Monoclinic MoSnO2 from first principles

The starting structure is a calculated one from the Alexandria database (agm003124712).

Method
The geometry is from rVV10 (our DFT code, 420 eV cutoff) under symmetry constraints. Single-point runs followed with the hybrid HSE06 (our DFT code) and LDA+SOC (VASP).

Computing times, on virtual CPUs of a shared AMD EPYC server
Method | k-points | One run
rVV10 (our DFT code) | 11×7×5 | 65 s on 1 CPU
LDA+SOC (VASP) | 11×7×5 | not given
MS0 (VASP) | 11×7×5 | not given
r2SCAN+rVV10 (our DFT code) | 11×7×5 | 48 s on 2 CPUs
HSE06 (our DFT code) | 9×6×4 | 67 s on 6 CPUs
HSE12s (our DFT code) | 6×4×3 | 65 s on 2 CPUs
PBEsol+DMFT (w2dynamics) | 12×12×6 | not given
One run is the wall time to compute the 8-atom cell from scratch, at fixed geometry with those k-points, plus any analysis of its bands, orbitals and charges, which differs between methods. DMFT's k-points and times are for primitive cells, which can have fewer atoms, and one run covers its bands and all the iterations of its loop.

rVV10: This metal's shear constants change too much with the k-mesh or smearing to give. HSE06 tends to make a metal's bands too wide and its moments too large, so a GGA is often nearer to measurement. The density of states is a broadened average over interpolated bands, and can be 20% or more from the value at the Fermi level itself. Bulk MoSnO2 was computed with one antiparallel order, which can lower its symmetry. At its relaxed geometry under rVV10, the parallel order ends about 210 meV per magnetic atom higher, and no other order was tried. The geometry comes from the rVV10 functional, which tends to make lattice constants too large, by up to about 3%. A review of the runs doubts the density of states and formation energy from LDA (CP2K), as the run may have ended in a false, metastable or unconverged electronic or spin state.

Structure
The crystal is monoclinic (C2/m). Its 8-atom cell in fractional coordinates:
a, b, c = 3.326, 5.166, 7.184 Å; α, β, γ = 101.46°, 90°, 90°
O 0 0.9777 0.3223
O 0.5 0.2723 0.6439
O 0.5 0.4777 0.3223
O 0 0.7723 0.6439
Mo 0 0.375 0.4831
Mo 0.5 0.875 0.4831
Sn 0 0.875 0.9831
Sn 0.5 0.375 0.9831

Properties
Formation energy (eV/atom): rVV10 gives −1.319
Volume per atom (Å³): rVV10 gives 15.12
Bulk modulus (GPa): rVV10 gives 94
Density of states within 0.4 eV of E_F (states/eV per atom): rVV10 gives 0.40, HSE06 gives 0.20, LDA+SOC gives 0.52

It has no band gap in rVV10. It has none in HSE06 either. Local-orbital LDA in the program CP2K disagrees on the density of states within 0.4 eV of E_F, giving 0.80 states/eV per atom. Dynamical mean-field theory (PBEsol+DMFT in w2dynamics; U = 3.7 eV and J = 0.53 eV on Mo d; a static U of 8 eV on O p) describes the paramagnet at 600 K. Such results depend on U and J, and some true Mott insulators stay metals. The paramagnet is a bad metal, in which d electrons of Mo scatter too strongly to form quasiparticles, so it has no mass enhancement. It has unscreened d moments of up to 2.1 μB.

Stability
At 0 K, rVV10 finds it unstable, with imaginary vibration at the zone centre (down to 260i cm⁻¹).